TaNb2MoCo2 (Fmm2)

The starting structure is a calculated one, made by putting other elements into a structure from the Materials Project or the Crystallography Open Database and relaxing it with the learned potential PET-OMat.

Method
The geometry is from r2SCAN (500 eV cutoff) under symmetry constraints. Values from the hybrid HSE06 follow a separate relaxation.

Computing times, on virtual CPUs of a shared AMD EPYC server
Method | k-points | One run
r2SCAN | 10×10×10 | 83 s on 1 CPU
r2SCAN+rVV10 | 10×10×10 | 74 s on 1 CPU
HSE06 | 8×8×8 | 74 s on 6 CPUs
One run is the wall time to compute the 6-atom cell from scratch, at fixed geometry with those k-points, plus any analysis of its bands, orbitals and charges, which differs between methods.

The properties listed below are for a state with no moment on Co. The plasma energy is the unscreened one, from the bands' slopes on the Fermi surface, which was sampled on a fine grid of its own, and not on the k-mesh. It is not the plasmon's energy, which is shifted by transitions between bands. Among metals that have been measured, Drude fits to optical data mostly come within 10% of such values for simple and noble metals. They are up to about 40% lower for transition metals and their compounds, and lower still for strongly correlated ones. The mean over directions is a root mean square. Spin-orbit coupling can matter with Ta: in tests on metals with 5d elements, it lowered the plasma energy by 5% typically and 17% at most. The resistivity is only the part that phonons cause in a perfect, ordered crystal, by the Boltzmann equation with harmonic phonons and no thermal expansion. In tests, half of 74 compounds measured 1.1 to 2 times r2SCAN's value, or 1.2 to 2.1 times PBEsol's, in part from their defects. A quarter measured more, carbides often several times as much, and a few about a third less than was computed. Spin-orbit coupling is left out, and can matter with Ta: in tests with Ta, W, Re, Ir and Pt, leaving it out put the resistivity 4 to 36% low. With a mean free path under about 3 nm a real metal's resistivity begins to saturate. That is left out, and may be why PBEsol puts titanium's and vanadium's about 25% high. Vanadium's is 60% high in r2SCAN, which makes its coupling too strong. The mean over directions is the inverse of the mean conductivity, and is near a polycrystal's value. HSE06 tends to make a metal's bands too wide and its moments too large, so a GGA is often nearer to measurement.

Structure
The crystal is orthorhombic (Fmm2). Its primitive cell in POSCAR format:
TaNb2MoCo2
1.0
0 4.2805 4.2612
2.4609 0 4.2612
2.4609 4.2805 0
Co Nb Mo Ta
2 2 1 1
Direct
0.0923 0.0923 0.4077
0.5923 0.5923 0.9077
0.5021 0.1818 0.8182
0.1818 0.5021 0.4979
0.6818 0.6818 0.3182
0.0007 0.0007 0.9993

Properties
Property | r2SCAN | HSE06
Formation energy (eV/atom) | −0.084 | 0.075
Volume per atom (Å³) | 14.96 | 14.78
Resistivity from phonons at 300 K (mean over directions), in μΩ cm | 63.7 | n/a
Drude plasma energy (mean over directions), in eV | 3.05 | n/a

It has no band gap in r2SCAN. It has none in HSE06 either.

Stability
At 0 K, r2SCAN finds no imaginary vibration in a supercell of 384 atoms.